Orthorhombic MgNi2B2O6 from first principles

The starting structure is that of Mg3B2O6 (Pnnm), with the Mg on one of its sites replaced by Ni.

Method
VASP relaxed the atoms and the lattice in PBE+U, with PBE PAW potentials (B, O, Mg, Ni_pv), a 520 eV cutoff, Gaussian smearing of 0.05 eV, U = 6.2 eV on Ni d and 5×4×3 k-points along the computed cell's own vectors. r2SCAN was run once at that geometry, with no U, from the same starting spins. The spins are collinear and spin–orbit coupling is left out, so no moment has an orbital part. An atom's moment is the part within a sphere round it, so the atoms' moments needn't add up to the cell's. In a test, such moments on V to Ni lay typically 0.2 to 0.4 μB from measured ordered moments. In a test, a search of spin orders like the one below ended with antiparallel spins for three in four known antiferromagnets, and with parallel ones for seven in eight ferromagnets.

Computing times, on virtual CPUs of a shared Intel Xeon server
Method | k-points | Work | Runs | Total CPU time
PBE+U (VASP) | 5×4×3 | 1 cell of 22 atoms, relaxed | 6 | 74 min
r2SCAN (VASP) | 5×4×3 | 1 cell of 22 atoms, fixed geometry | 1 | 32 min
A total includes any relaxation, mostly from another method's geometry, and further runs for band edges, spin states, other properties or references, whose cells and meshes can differ.

The PBE+U formation energy is against the pure elements, each relaxed by the same method but with no U on Ni. It includes the fitted corrections of Wang et al. (2021) that the Materials Project uses: −0.687 eV for each O and −2.541 eV for each Ni. In a test on known compounds, such values lay typically 0.05 eV per atom from measured enthalpies, and over 0.18 in one case of ten. It doesn't show whether the crystal is stable against other compounds.

Results
Net spin moment of the 22-atom cell: PBE+U gives 0.00 μB, r2SCAN gives 0.00 μB
Formation energy: PBE+U gives −2.333 eV/atom
Volume: PBE+U gives 9.39 Å³ per atom

In PBE+U the state given has antiparallel spins that cancel, and a gap at the computed k-points. Its spins started with sizes of 3 μB on Ni. The crystal was first relaxed from a start with parallel spins, and two other patterns of signs were then tried at that geometry. The lower lay 6 meV per atom of Ni below the first state, so it was relaxed in its turn and is the one given. The first had parallel spins, with a net moment of 8.00 μB for this cell. So small a difference leaves the true order open. The relaxation kept the symmetry of the atoms and their starting spins. Any distortions of under 0.02 Å were then averaged out.

Structure
The crystal is orthorhombic (Pnnm). Its 22-atom cell in extended XYZ format, in Å:
22
Lattice="4.5362 0 0 0 5.4285 0 0 0 8.3871" pbc="T T T"
B 0.198 1.331 4.194
B 2.07 4.045 0
B 4.338 4.098 4.194
B 2.466 1.384 0
O 1.357 4.33 1.175
O 3.626 3.813 3.019
O 1.357 4.33 7.212
O 3.179 1.099 7.212
O 3.626 3.813 5.369
O 0.911 1.615 5.369
O 1.128 1.74 0
O 3.396 0.975 4.194
O 1.14 4.454 4.194
O 3.408 3.689 0
O 3.179 1.099 1.175
O 0.911 1.615 3.019
Mg 2.268 2.714 4.194
Mg 0 0 0
Ni 0 2.714 6.845
Ni 2.268 0 5.735
Ni 0 2.714 1.542
Ni 2.268 0 2.652

Spin moments in μB, in the same order of atoms:
PBE+U: 0.00 0.00 0.00 0.00 0.00 0.00 0.00 0.00 0.00 0.00 0.00 0.00 0.00 0.00 0.00 0.00 0.00 0.00 1.80 −1.80 −1.80 1.80
r2SCAN: 0.00 0.00 0.00 0.00 0.01 −0.01 −0.01 −0.01 0.01 0.01 0.00 0.00 0.00 0.00 0.01 −0.01 0.00 0.00 1.70 −1.70 −1.70 1.70